Orthorhombic FePd3B2 from first principles

FePd3B2 was derived from MnNi3B2 (Fmm2; itself made from Ni2B by substitution) by replacing Mn by Fe, then replacing Ni by Pd.

We optimised the atoms and lattice with plane-wave PBE in VASP, keeping the symmetry. For comparison we relaxed it with the machine-learned potential SevenNet-l3i5.

Computing times, on virtual CPUs of a shared server
Method | k-points | One run
PBE (VASP) | 12×12×12 | 3 min on 8 CPUs
SevenNet-l3i5 | n/a | under 1 s on 1 CPU
One run is the wall time to compute the 6-atom cell from scratch, at fixed geometry with those k-points, plus any analysis of its bands, orbitals and charges, which differs between methods.

A machine-learned potential finds that this structure, once disturbed, distorts and gains at least 65 meV per atom. The density of states is a broadened average over interpolated bands, and can be 20% or more from the value at the Fermi level itself. Bulk FePd3B2 was computed with parallel spins. At its relaxed geometry under PBE, the lower of two antiparallel starts ends about 20 meV per magnetic atom lower, so the moment, gap and stability given are not the ground state's.

data_FePd3B2
_symmetry_space_group_name_H-M 'Fmm2'
_symmetry_Int_Tables_number 42
_cell_length_a 4.726
_cell_length_b 7.673
_cell_length_c 7.544
_cell_angle_alpha 90
_cell_angle_beta 90
_cell_angle_gamma 90
loop_
_atom_site_label
_atom_site_fract_x
_atom_site_fract_y
_atom_site_fract_z
B1 0.25 0.25 0.2454
Fe1 0 0 0.6774
Pd1 0 0.3271 0.4996
Pd2 0 0 0.3325

Method | Formation energy (eV/atom) | Spin moment per atom (μB) | Volume per atom (Å³) | Density of states at E_F (states/eV per atom)
PBE | −0.029 | 0.43 | 11.40 | 0.67
SevenNet-l3i5 | −0.124 | n/a | 11.37 | n/a

It has no band gap in PBE, and the states at the Fermi level are mainly Fe d and Pd d.

At 0 K, SevenNet-l3i5 finds it unstable, with imaginary vibration at the zone centre (down to 164i cm⁻¹).